Relaxed structures: VNi7

One point defect at a time was put into VNi7: Ni vacancy (site 1 of 3); V-on-Ni antisite (site 1 of 3); Ni vacancy (site 2 of 3). The perfect cell has 24 atoms. Its lattice was held, and the atoms relaxed.

VNi7 (P-6m2), relaxed in r2SCAN (our DFT code):
{"group": "P-6m2", "cell": {"a": 4.949, "c": 4.008}, "sites": [["Ni", "1d", "1/3", "2/3", 0.5], ["Ni", "3j", 0.0023, 0.5012, 0], ["Ni", "3k", 0.3358, 0.1679, 0.5], ["V", "1a", 0, 0, 0]]}

VNi7 (P-6m2), relaxed in vdW-DF3-opt1 (Quantum ESPRESSO):
{"group": "P-6m2", "cell": {"a": 4.944, "c": 4.003}, "sites": [["Ni", "1d", "1/3", "2/3", 0.5], ["Ni", "3j", 0.0022, 0.5011, 0], ["Ni", "3k", 0.3353, 0.1677, 0.5], ["V", "1a", 0, 0, 0]]}

A neutral Ni vacancy (site 1 of 3) in VNi7 (P-6m2), 24-atom cell, spin-polarized, relaxed in r2SCAN (our DFT code) (doubtful):
{"group": "R32", "cell": {"a": 8.573, "c": 12.023}, "sites": [["Ni", "6c", 0, 0, 0.1683], ["Ni", "9d", 0, 0.1658, 0], ["Ni", "9e", 0, 0.4977, 0.5], ["Ni", "18f", 0.0008, 0.1648, 0.3357], ["Ni", "18f", 0.0022, 0.4998, 0.1666], ["V", "9d", 0, 0.6659, 0]]}

A neutral Ni vacancy (site 1 of 3) in VNi7 (P-6m2), 24-atom cell, spin-polarized, relaxed in PBEsol (our DFT code):
{"group": "R32", "cell": {"a": 8.553, "c": 11.991}, "sites": [["Ni", "6c", 0, 0, 0.1679], ["Ni", "9d", 0, 0.1658, 0], ["Ni", "9e", 0, 0.4977, 0.5], ["Ni", "18f", 0.0006, 0.1643, 0.3356], ["Ni", "18f", 0.0019, 0.5001, 0.1665], ["V", "9d", 0, 0.6661, 0]]}

A neutral V-on-Ni antisite (site 1 of 3) in VNi7 (P-6m2), 24-atom cell, relaxed in r2SCAN (our DFT code):
{"group": "R32", "cell": {"a": 8.573, "c": 12.023}, "sites": [["Ni", "6c", 0, 0, 0.1661], ["Ni", "9d", 0, 0.1654, 0], ["Ni", "9e", 0, 0.4994, 0.5], ["Ni", "18f", 0, 0.4983, 0.1672], ["Ni", "18f", 0.0005, 0.167, 0.3335], ["V", "3b", 0, 0, 0.5], ["V", "9d", 0, 0.6663, 0]]}

A neutral V-on-Ni antisite (site 1 of 3) in VNi7 (P-6m2), 24-atom cell, relaxed in PBEsol (our DFT code):
{"group": "R32", "cell": {"a": 8.553, "c": 11.991}, "sites": [["Ni", "6c", 0, 0, 0.1662], ["Ni", "9d", 0, 0.1655, 0], ["Ni", "9e", 0, 0.4995, 0.5], ["Ni", "18f", 0, 0.4985, 0.1671], ["Ni", "18f", 0.0005, 0.167, 0.3337], ["V", "3b", 0, 0, 0.5], ["V", "9d", 0, 0.6663, 0]]}

A neutral Ni vacancy (site 2 of 3) in VNi7 (P-6m2), 24-atom cell, relaxed in r2SCAN (our DFT code):
23
Lattice="4.9494 0 4.0076 -2.4747 4.2863 4.0076 -2.4747 -4.2863 4.0076" pbc="T T T"
Ni -0.013 -1.444 2.04
V -2.439 -4.23 4.011
Ni 1.243 -2.135 4.018
V -0.031 -0.059 4.004
Ni -2.463 -0.01 4.009
Ni 2.47 -0.016 4.016
Ni 1.214 2.127 3.996
Ni -1.226 2.155 4
Ni -1.231 -3.553 5.975
Ni 1.225 -3.564 6.005
Ni -2.457 -1.434 5.965
Ni -0.018 -1.449 5.985
Ni -3.703 0.741 6.038
Ni -1.25 0.721 6.018
Ni 1.245 0.717 6.019
Ni 3.707 0.718 6.011
Ni 2.476 2.849 6.004
Ni -0.009 2.863 6.011
Ni 2.488 -1.441 6.058
Ni 1.252 -2.148 8.013
Ni -2.479 -0.009 8.005
V 0.007 -0.004 8.015
Ni 1.239 2.172 8.027

A neutral Ni vacancy (site 2 of 3) in VNi7 (P-6m2), 24-atom cell, relaxed in PBEsol (our DFT code):
23
Lattice="4.938 0 3.997 -2.469 4.2765 3.997 -2.469 -4.2765 3.997" pbc="T T T"
Ni -0.014 -1.44 2.032
V -2.437 -4.223 4.001
Ni 1.238 -2.131 4.007
V -0.03 -0.055 3.993
Ni -2.458 -0.011 3.999
Ni 2.465 -0.015 4.005
Ni -1.223 2.149 3.989
Ni 1.213 2.122 3.987
Ni 1.224 -3.557 5.99
Ni -1.229 -3.545 5.962
Ni -2.452 -1.431 5.951
Ni -0.019 -1.445 5.971
Ni 2.482 -1.438 6.04
Ni -3.696 0.739 6.021
Ni -1.246 0.719 6.001
Ni 1.241 0.715 6.002
Ni 3.699 0.715 5.996
Ni 2.471 2.844 5.989
Ni -0.008 2.856 5.996
Ni 1.25 -2.142 7.992
Ni -2.473 -0.007 7.984
V 0.006 -0.004 7.994
Ni 1.237 2.165 8.004

A neutral Ni vacancy (site 2 of 3) in VNi7 (P-6m2), 24-atom cell, relaxed in vdW-DF3-opt1 (Quantum ESPRESSO):
23
Lattice="4.9435 0 4.0026 -2.4718 4.2812 4.0026 -2.4718 -4.2812 4.0026" pbc="T T T"
Ni -0.015 -1.441 2.041
V -2.44 -4.229 4.007
Ni 1.239 -2.134 4.013
V -0.029 -0.053 3.999
Ni -2.457 -0.014 4.005
Ni 2.467 -0.015 4.01
Ni 1.214 2.124 3.992
Ni -1.226 2.153 3.996
Ni 1.225 -3.561 5.997
Ni -1.231 -3.547 5.965
Ni -2.454 -1.433 5.958
Ni -0.02 -1.446 5.976
Ni 2.485 -1.44 6.05
Ni -3.701 0.741 6.032
Ni -1.247 0.72 6.011
Ni 1.243 0.715 6.012
Ni 3.703 0.716 6.004
Ni 2.474 2.848 5.996
Ni -0.009 2.859 6.004
Ni 1.255 -2.146 8.003
Ni -2.476 -0.006 7.994
V 0.006 -0.004 8.005
Ni 1.239 2.168 8.016
